Relaxed structures: MgZn4O5

The amount of Fe in MgZn4O5 was varied, by putting it in place of one Zn atom (site 1 of 2) in cells of 20 and 10 atoms. In each cell the atoms and the lattice relaxed.

Fe substituting for Zn (site 1 of 2) in MgZn4O5 (Imm2), 12.5% Fe, spin-polarized, relaxed in PBEsol (Quantum ESPRESSO):
20
Lattice="3.241 -0.0021 -4.5281 3.2404 -0.0004 4.5277 -1.6171 -8.0809 -2.2654" pbc="T T T"
O 1.626 -8.057 -5.682
Zn 3.243 -4.839 -4.518
O -0.009 -6.482 -3.386
O 3.257 -6.479 -3.385
O 3.238 -3.231 -3.392
Zn 1.624 -6.467 -2.253
Zn 4.86 -3.224 -2.261
Zn 1.622 -3.234 -2.247
O 1.621 -4.858 -1.119
O 4.86 -4.877 -1.147
O 1.626 -1.601 -1.138
O 4.857 -1.604 -1.14
Zn 3.239 -4.84 0.013
Zn 0.001 -1.628 -0.018
Zn 3.241 -1.623 0.001
O 3.244 -3.237 1.142
O 3.241 -0.001 1.141
Mg 1.622 -0.005 2.242
Mg 4.861 -0.009 2.24
Fe 1.626 -6.461 2.25

Fe substituting for Zn (site 1 of 2) in MgZn4O5 (Imm2), 25% Fe, spin-polarized, relaxed in PBEsol (Quantum ESPRESSO):
10
Lattice="-3.1849 0 0 0 0.0123 -4.5764 1.5925 -8.1125 -2.2665" pbc="T T T"
O -1.592 -4.829 -5.734
Mg 0 -8.097 -4.56
Zn 0 -1.641 -4.595
Zn 0 -4.883 -4.54
O 0 -3.244 -3.455
O 0 -0.006 -3.451
O 0 -6.493 -3.412
Zn -1.592 -3.217 -2.292
Fe -1.592 -6.49 -2.145
O -1.592 -1.598 -1.175
